Relaxed structures: SrYGa

One point defect at a time was put into SrYGa: Y-on-Ga antisite; Sr vacancy; Y-on-Sr antisite. The perfect cell has 24 atoms. Its lattice was held, and the atoms relaxed.

SrYGa (P4/nmm), relaxed in r2SCAN:
{"group": "P4/nmm", "origin": 2, "cell": {"a": 5.141, "c": 7.391}, "sites": [["Ga", "2c", 0.25, 0.25, 0.799], ["Sr", "2c", 0.25, 0.25, 0.3737], ["Y", "2a", 0.25, 0.75, 0]]}

A neutral Y-on-Ga antisite in SrYGa (P4/nmm), 24-atom cell, relaxed in r2SCAN:
{"group": "I4mm", "cell": {"a": 10.282, "c": 14.783}, "sites": [["Ga", "2a", 0, 0, 0.9013], ["Ga", "4b", 0, 0.5, 0.3991], ["Ga", "8c", 0.2475, 0.2475, 0.1027], ["Sr", "2a", 0, 0, 0.1624], ["Sr", "2a", 0, 0, 0.6843], ["Sr", "4b", 0, 0.5, 0.1891], ["Sr", "8c", 0.2422, 0.2422, 0.8146], ["Y", "2a", 0, 0, 0.3865], ["Y", "8d", 0, 0.2525, 0.5051], ["Y", "8d", 0, 0.2528, 0.9999]]}

A neutral Y-on-Ga antisite in SrYGa (P4/nmm), 24-atom cell, relaxed in PBEsol:
{"group": "I4mm", "cell": {"a": 9.953, "c": 14.989}, "sites": [["Ga", "2a", 0, 0, 0.8982], ["Ga", "4b", 0, 0.5, 0.3939], ["Ga", "8c", 0.2477, 0.2477, 0.108], ["Sr", "2a", 0, 0, 0.1589], ["Sr", "2a", 0, 0, 0.6844], ["Sr", "4b", 0, 0.5, 0.1862], ["Sr", "8c", 0.2412, 0.2412, 0.8168], ["Y", "2a", 0, 0, 0.3791], ["Y", "8d", 0, 0.2507, 0.5058], ["Y", "8d", 0, 0.2539, 0.9991]]}

A neutral Sr vacancy in SrYGa (P4/nmm), 24-atom cell, relaxed in r2SCAN:
{"group": "I4mm", "cell": {"a": 10.282, "c": 14.783}, "sites": [["Ga", "2a", 0, 0, 0.3986], ["Ga", "2a", 0, 0, 0.8983], ["Ga", "4b", 0, 0.5, 0.4006], ["Ga", "8c", 0.2443, 0.2443, 0.5994], ["Sr", "2a", 0, 0, 0.6871], ["Sr", "4b", 0, 0.5, 0.1869], ["Sr", "8c", 0.2333, 0.2333, 0.3099], ["Y", "8d", 0, 0.2444, 0.0035], ["Y", "8d", 0, 0.2506, 0.5014]]}

A neutral Sr vacancy in SrYGa (P4/nmm), 24-atom cell, relaxed in PBEsol:
{"group": "I4mm", "cell": {"a": 9.953, "c": 14.989}, "sites": [["Ga", "2a", 0, 0, 0.3963], ["Ga", "2a", 0, 0, 0.8923], ["Ga", "4b", 0, 0.5, 0.3951], ["Ga", "8c", 0.2445, 0.2445, 0.6046], ["Sr", "2a", 0, 0, 0.6846], ["Sr", "4b", 0, 0.5, 0.1845], ["Sr", "8c", 0.2358, 0.2358, 0.3124], ["Y", "8d", 0, 0.2448, 0.0022], ["Y", "8d", 0, 0.2514, 0.5016]]}

A neutral Y-on-Sr antisite in SrYGa (P4/nmm), 24-atom cell, relaxed in r2SCAN:
{"group": "I4mm", "cell": {"a": 10.282, "c": 14.783}, "sites": [["Ga", "2a", 0, 0, 0.3828], ["Ga", "2a", 0, 0, 0.9019], ["Ga", "4b", 0, 0.5, 0.4013], ["Ga", "8c", 0.2483, 0.2483, 0.1015], ["Sr", "2a", 0, 0, 0.6935], ["Sr", "4b", 0, 0.5, 0.1874], ["Sr", "8c", 0.2452, 0.2452, 0.3134], ["Y", "2a", 0, 0, 0.1783], ["Y", "8d", 0, 0.2482, 0.5011], ["Y", "8d", 0, 0.2501, 0.0006]]}

A neutral Y-on-Sr antisite in SrYGa (P4/nmm), 24-atom cell, relaxed in PBEsol:
{"group": "I4mm", "cell": {"a": 9.953, "c": 14.989}, "sites": [["Ga", "2a", 0, 0, 0.3793], ["Ga", "2a", 0, 0, 0.8952], ["Ga", "4b", 0, 0.5, 0.3963], ["Ga", "8c", 0.2474, 0.2474, 0.1071], ["Sr", "2a", 0, 0, 0.6894], ["Sr", "4b", 0, 0.5, 0.1852], ["Sr", "8c", 0.2456, 0.2456, 0.3155], ["Y", "2a", 0, 0, 0.1765], ["Y", "8d", 0, 0.2477, 0.5008], ["Y", "8d", 0, 0.2496, 0.0007]]}
